Relaxed structures: In4BSb5

In In4BSb5, every Sb atom was replaced by P or As. Each began in the structure of In4BSb5, and the atoms and the lattice relaxed within its symmetry.

In4BSb5 (R3m), relaxed in r2SCAN:
{"group": "R3m", "cell": {"a": 4.472, "c": 55.242}, "sites": [["B", "3a", 0, 0, 0.8017], ["In", "3a", 0, 0, 0.0018], ["In", "3a", 0, 0, 0.1952], ["In", "3a", 0, 0, 0.4052], ["In", "3a", 0, 0, 0.5985], ["Sb", "3a", 0, 0, 0.0528], ["Sb", "3a", 0, 0, 0.2461], ["Sb", "3a", 0, 0, 0.4564], ["Sb", "3a", 0, 0, 0.6495], ["Sb", "3a", 0, 0, 0.8428]]}

In4BAs5 (R3m), unstable to distortion according to a learned potential, relaxed in HSE06:
{"group": "R3m", "cell": {"a": 4.155, "c": 51.333}, "sites": [["As", "3a", 0, 0, 0.1578], ["As", "3a", 0, 0, 0.3507], ["As", "3a", 0, 0, 0.543], ["As", "3a", 0, 0, 0.7543], ["As", "3a", 0, 0, 0.9471], ["B", "3a", 0, 0, 0.1977], ["In", "3a", 0, 0, 0.4017], ["In", "3a", 0, 0, 0.5944], ["In", "3a", 0, 0, 0.8053], ["In", "3a", 0, 0, 0.9981]]}

In4BAs5 (R3m), held on the lattice of In4BSb5, relaxed in r2SCAN:
{"group": "R3m", "cell": {"a": 4.472, "c": 55.239}, "sites": [["As", "3a", 0, 0, 0.053], ["As", "3a", 0, 0, 0.2459], ["As", "3a", 0, 0, 0.4569], ["As", "3a", 0, 0, 0.6495], ["As", "3a", 0, 0, 0.8423], ["B", "3a", 0, 0, 0.8041], ["In", "3a", 0, 0, 0.0013], ["In", "3a", 0, 0, 0.1942], ["In", "3a", 0, 0, 0.4049], ["In", "3a", 0, 0, 0.5978]]}

In4BAs5 (R3m), held on the lattice of In4BSb5, relaxed in PBEsol:
{"group": "R3m", "cell": {"a": 4.436, "c": 54.982}, "sites": [["As", "3a", 0, 0, 0.0531], ["As", "3a", 0, 0, 0.2458], ["As", "3a", 0, 0, 0.4572], ["As", "3a", 0, 0, 0.6495], ["As", "3a", 0, 0, 0.842], ["B", "3a", 0, 0, 0.8038], ["In", "3a", 0, 0, 0.0014], ["In", "3a", 0, 0, 0.1942], ["In", "3a", 0, 0, 0.4052], ["In", "3a", 0, 0, 0.5978]]}

In4BAs5 (R3m), held on the lattice of In4BSb5, relaxed in HSE06:
{"group": "R3m", "cell": {"a": 4.459, "c": 55.168}, "sites": [["As", "3a", 0, 0, 0.0531], ["As", "3a", 0, 0, 0.2459], ["As", "3a", 0, 0, 0.457], ["As", "3a", 0, 0, 0.6495], ["As", "3a", 0, 0, 0.8423], ["B", "3a", 0, 0, 0.804], ["In", "3a", 0, 0, 0.0013], ["In", "3a", 0, 0, 0.1942], ["In", "3a", 0, 0, 0.4049], ["In", "3a", 0, 0, 0.5978]]}
